Magnetic moments of Sr4HfMn3O12 (Cmmm)

The starting structure is that of Sr4HfTi3O12 (Cmmm), with Ti replaced by Mn.

Method
VASP relaxed the atoms and the lattice in PBE+U, with PBE PAW potentials (O, Mn_pv, Sr_sv, Hf_pv), a 520 eV cutoff, Gaussian smearing of 0.05 eV, U = 3.9 eV on Mn d and 3×3×6 k-points along the computed cell's own vectors. r2SCAN was run once at that geometry, with no U, from the same starting spins. The spins are collinear and spin–orbit coupling is left out, so no moment has an orbital part. An atom's moment is the part within a sphere round it, so the atoms' moments needn't add up to the cell's. In a test, such moments on V to Ni lay typically 0.2 to 0.4 μB from measured ordered moments. In a test, a search of spin orders like the one below ended with antiparallel spins for three in four known antiferromagnets, and with parallel ones for seven in eight ferromagnets.

Computing times, on virtual CPUs of a shared server
Method | k-points | Work | Runs | Total CPU time
PBE+U (VASP) | 3×3×6 | 1 cell of 20 atoms, relaxed | 7 | 2.3 h
r2SCAN (VASP) | 3×3×6 | 1 cell of 20 atoms, fixed geometry | 1 | 49 min
A total includes any relaxation, mostly from another method's geometry, and further runs for band edges, spin states, other properties or references, whose cells and meshes can differ.

In a metal, r2SCAN tends to overstate moments. The PBE+U formation energy is against the pure elements, each relaxed by the same method but with no U on Mn. It includes the fitted corrections of Wang et al. (2021) that the Materials Project uses: −0.687 eV for each O and −1.668 eV for each Mn. In a test on known compounds, such values lay typically 0.05 eV per atom from measured enthalpies, and over 0.18 in one case of ten. It doesn't show whether the crystal is stable against other compounds.

Results
Property | Method and value
Net spin moment of the 20-atom cell | PBE+U gives 3.51 μB, r2SCAN gives 3.12 μB
Formation energy | PBE+U gives −2.790 eV/atom
Volume | PBE+U gives 12.31 Å³ per atom

In PBE+U the state given has antiparallel spins that don't cancel, and no gap or one of under 0.1 eV. Its spins started with sizes of 5 μB on Mn. The crystal was first relaxed from a start with parallel spins, and two other patterns of signs were then tried at that geometry. The lower lay 12 meV per atom of Mn below the first state, so it was relaxed in its turn and is the one given. The first had parallel spins, with a net moment of 10.04 μB for this cell. An order that wasn't tried may lie lower. The relaxation kept the symmetry of the atoms and their starting spins. Any distortions of under 0.02 Å were then averaged out.

Structure
The crystal is orthorhombic (Cmmm). Its 20-atom cell in POSCAR format:
Sr4HfMn3O12
1.0
3.9167 -7.826 0
3.9167 7.826 0
0 0 4.0159
O Mn Sr Hf
12 3 4 1
Direct
0.3753 0.6247 0
0.6247 0.3753 0
0.8686 0.1314 0
0.1314 0.8686 0
0.5 0 0
0.7398 0.7398 0
0 0.5 0
0.2602 0.2602 0
0.2526 0.7474 0.5
0.5 0.5 0.5
0.7474 0.2526 0.5
0 0 0.5
0.2508 0.7492 0
0.5 0.5 0
0.7492 0.2508 0
0.6118 0.8697 0.5
0.8697 0.6118 0.5
0.1303 0.3882 0.5
0.3882 0.1303 0.5
0 0 0

Spin moments in μB, in the same order of atoms:
PBE+U: 0.04 0.02 0.04 0.00 0.03 0.01 0.03 0.01 −0.06 −0.05 0.09 0.01 3.26 3.23 −3.27 0.00 0.00 0.00 0.00 −0.02
r2SCAN: 0.07 −0.01 −0.02 0.02 0.01 0.04 0.01 0.04 0.00 0.03 0.00 0.02 2.86 2.79 −2.86 0.00 0.00 0.00 0.00 −0.01